Relaxed structures: MnNiCu2

Films of MnNiCu2 with (100) faces were cut to different thicknesses. Each has the bulk's composition, and bare surfaces. Indices refer to the conventional cell of the ordered crystal (I4/mmm). On the tetragonal axes of the simpler crystal in which Mn and Ni aren't told apart, (100) is of the type {110}. The in-plane lattice was held at the bulk's, and all atoms relaxed.

The (100) surface of MnNiCu2 (I4/mmm), 3.5 Å film, spin-polarized, relaxed in PBEsol:
8
Lattice="3.51 0 0 0 7.4275 0 0 0 14.755" pbc="T T F"
Mn 1.755 3.714 6.307
Cu 0 1.703 6.541
Cu 0 5.725 6.541
Ni 1.755 0 6.832
Ni 0 3.714 7.923
Cu 1.755 2.011 8.214
Cu 1.755 5.416 8.214
Mn 0 0 8.448

The (100) surface of MnNiCu2 (I4/mmm), 5.3 Å film, spin-polarized, relaxed in PBEsol:
12
Lattice="3.51 0 0 0 7.4275 0 0 0 16.51" pbc="T T F"
Cu 0 1.811 6.537
Mn 1.755 3.714 6.481
Cu 0 5.616 6.537
Ni 1.755 0 6.581
Mn 0 0 8.255
Cu 1.755 1.873 8.255
Ni 0 3.714 8.255
Cu 1.755 5.555 8.255
Ni 1.755 0 9.929
Cu 0 1.811 9.973
Mn 1.755 3.714 10.029
Cu 0 5.616 9.973

The (100) surface of MnNiCu2 (I4/mmm), 7.0 Å film, spin-polarized, relaxed in PBEsol:
16
Lattice="3.51 0 0 0 7.4275 0 0 0 18.265" pbc="T T F"
Cu 0 1.797 6.539
Mn 1.755 3.714 6.476
Cu 0 5.631 6.539
Ni 1.755 0 6.599
Ni 0 3.714 8.179
Mn 0 0 8.262
Cu 1.755 1.862 8.26
Cu 1.755 5.566 8.26
Cu 0 1.852 10.005
Mn 1.755 3.714 10.003
Cu 0 5.576 10.005
Ni 1.755 0 10.086
Cu 1.755 1.917 11.726
Ni 0 3.714 11.666
Cu 1.755 5.51 11.726
Mn 0 0 11.789
